Relaxed structures: HgZn4S5

Shear strain was applied to HgZn4S5 between [0001] and [11-20]. The strain is the decrease of the right angle between them, in hundredths of a radian. Indices refer to the conventional cell of the ordered crystal (R3m). Only the atoms relaxed in the strained cells.

HgZn4S5 (R3m), +1.2% shear strain between [0001] and [11-20], relaxed in PBEsol (VASP):
10
Lattice="-0.0115 -1.9238 -3.3328 0.0238 3.8482 0.0003 15.8862 0.0911 2.2241" pbc="T T T"
Zn 3.118 0.014 -2.222
S 5.436 0.029 -2.222
Zn 6.19 1.951 -1.111
S 8.494 1.974 -1.111
Zn 0.053 0 0
S 2.37 0.016 0
Hg 9.632 0.044 0
S 12.13 0.081 0.004
Zn 12.882 2.003 1.115
S 15.202 2.018 1.114

HgZn4S5 (R3m), +2.4% shear strain between [0001] and [11-20], relaxed in PBEsol (VASP):
10
Lattice="-0.0231 -1.9238 -3.3328 0.0469 3.8483 0.0003 15.8861 0.1864 2.2241" pbc="T T T"
Zn 3.119 0.028 -2.222
S 5.436 0.059 -2.222
Zn 6.202 1.978 -1.111
S 8.506 2.025 -1.11
Zn 0.053 0.001 0
S 2.37 0.033 0
Hg 9.632 0.089 0.001
S 12.13 0.167 0.003
Zn 12.893 2.086 1.115
S 15.214 2.116 1.114

HgZn4S5 (R3m), +3.6% shear strain between [0001] and [11-20], relaxed in PBEsol (VASP):
10
Lattice="-0.0346 -1.9238 -3.3328 0.07 3.8483 0.0003 15.8861 0.2816 2.2241" pbc="T T T"
Zn 3.119 0.044 -2.222
S 5.436 0.088 -2.221
Zn 6.214 2.004 -1.11
S 8.518 2.076 -1.109
Zn 0.053 0.002 0
S 2.37 0.05 -0.001
Hg 9.633 0.134 0.003
S 12.129 0.253 0.002
Zn 12.904 2.17 1.114
S 15.225 2.215 1.113
